Relaxed structures: V3Ge

The amount of Mo in V3Ge was varied, by putting it in place of one V atom in cells of 32, 16 and 8 atoms. In each cell the atoms and the lattice relaxed.

V3Ge (Pm-3n), relaxed in LAK (VASP):
{"group": "Pm-3n", "cell": {"a": 4.797}, "sites": [["Ge", "2a", 0, 0, 0], ["V", "6c", 0, 0.5, 0.25]]}

Mo substituting for V in V3Ge (Pm-3n), 4.17% Mo, relaxed in r2SCAN (our DFT code):
{"group": "I-4m2", "cell": {"a": 9.485, "c": 9.496}, "sites": [["Ge", "8i", 0, 0.2469, 0.877], ["Ge", "8i", 0, 0.25, 0.3753], ["Mo", "2d", 0, 0.5, 0.75], ["V", "2a", 0, 0, 0], ["V", "2b", 0, 0, 0.5], ["V", "2c", 0, 0.5, 0.25], ["V", "4e", 0, 0, 0.2507], ["V", "4f", 0, 0.5, 0.001], ["V", "16j", 0.1249, 0.249, 0.6253], ["V", "16j", 0.1255, 0.2505, 0.1259]]}

Mo substituting for V in V3Ge (Pm-3n), 4.17% Mo, relaxed in PBEsol (our DFT code):
{"group": "I-4m2", "cell": {"a": 9.419, "c": 9.441}, "sites": [["Ge", "8i", 0, 0.247, 0.877], ["Ge", "8i", 0, 0.2499, 0.3752], ["Mo", "2d", 0, 0.5, 0.75], ["V", "2a", 0, 0, 0], ["V", "2b", 0, 0, 0.5], ["V", "2c", 0, 0.5, 0.25], ["V", "4e", 0, 0, 0.2507], ["V", "4f", 0, 0.5, 0.0018], ["V", "16j", 0.1248, 0.249, 0.6253], ["V", "16j", 0.1255, 0.2505, 0.1259]]}

Mo substituting for V in V3Ge (Pm-3n), 4.17% Mo, relaxed in HSE06 (our DFT code):
{"group": "I-4m2", "cell": {"a": 9.441, "c": 9.468}, "sites": [["Ge", "8i", 0, 0.2468, 0.877], ["Ge", "8i", 0, 0.2502, 0.3753], ["Mo", "2d", 0, 0.5, 0.75], ["V", "2a", 0, 0, 0], ["V", "2b", 0, 0, 0.5], ["V", "2c", 0, 0.5, 0.25], ["V", "4e", 0, 0, 0.2508], ["V", "4f", 0, 0.5, 0.0008], ["V", "16j", 0.1247, 0.2489, 0.6249], ["V", "16j", 0.1251, 0.2507, 0.1262]]}

Mo substituting for V in V3Ge (Pm-3n), 8.33% Mo, relaxed in r2SCAN (our DFT code):
{"group": "I-42m", "cell": {"a": 6.712, "c": 9.532}, "sites": [["Ge", "8i", 0.247, 0.247, 0.1272], ["Mo", "2b", 0, 0, 0.5], ["V", "2a", 0, 0, 0], ["V", "4e", 0, 0, 0.2499], ["V", "16j", 0.1241, 0.3745, 0.876]]}

Mo substituting for V in V3Ge (Pm-3n), 8.33% Mo, relaxed in PBEsol (our DFT code):
{"group": "I-42m", "cell": {"a": 6.663, "c": 9.485}, "sites": [["Ge", "8i", 0.2472, 0.2472, 0.1272], ["Mo", "2b", 0, 0, 0.5], ["V", "2a", 0, 0, 0], ["V", "4e", 0, 0, 0.2495], ["V", "16j", 0.1242, 0.3741, 0.876]]}

Mo substituting for V in V3Ge (Pm-3n), 8.33% Mo, relaxed in HSE06 (our DFT code):
{"group": "I-42m", "cell": {"a": 6.682, "c": 9.501}, "sites": [["Ge", "8i", 0.2474, 0.2474, 0.1273], ["Mo", "2b", 0, 0, 0.5], ["V", "2a", 0, 0, 0], ["V", "4e", 0, 0, 0.2493], ["V", "16j", 0.1245, 0.3743, 0.8759]]}

Mo substituting for V in V3Ge (Pm-3n), 16.7% Mo, relaxed in r2SCAN (our DFT code):
{"group": "P-4m2", "cell": {"a": 4.754, "c": 4.799}, "sites": [["Ge", "2g", 0, 0.5, 0.2595], ["Mo", "1a", 0, 0, 0], ["V", "1d", 0, 0, 0.5], ["V", "4k", 0.2506, 0.5, 0.7541]]}

Mo substituting for V in V3Ge (Pm-3n), 16.7% Mo, relaxed in PBEsol (our DFT code):
{"group": "P-4m2", "cell": {"a": 4.721, "c": 4.775}, "sites": [["Ge", "2g", 0, 0.5, 0.2598], ["Mo", "1a", 0, 0, 0], ["V", "1d", 0, 0, 0.5], ["V", "4k", 0.2502, 0.5, 0.7544]]}

Mo substituting for V in V3Ge (Pm-3n), 16.7% Mo, relaxed in LDA (VASP):
{"group": "P-4m2", "cell": {"a": 4.681, "c": 4.745}, "sites": [["Ge", "2g", 0, 0.5, 0.2605], ["Mo", "1a", 0, 0, 0], ["V", "1d", 0, 0, 0.5], ["V", "4k", 0.2495, 0.5, 0.7545]]}

Mo substituting for V in V3Ge (Pm-3n), 16.7% Mo, relaxed in LAK (VASP):
{"group": "P-4m2", "cell": {"a": 4.819, "c": 4.852}, "sites": [["Ge", "2g", 0, 0.5, 0.2598], ["Mo", "1a", 0, 0, 0], ["V", "1d", 0, 0, 0.5], ["V", "4k", 0.2511, 0.5, 0.7545]]}

Mo substituting for V in V3Ge (Pm-3n), 16.7% Mo, relaxed in HSE06 (our DFT code):
{"group": "P-4m2", "cell": {"a": 4.732, "c": 4.785}, "sites": [["Ge", "2g", 0, 0.5, 0.2594], ["Mo", "1a", 0, 0, 0], ["V", "1d", 0, 0, 0.5], ["V", "4k", 0.25, 0.5, 0.7535]]}
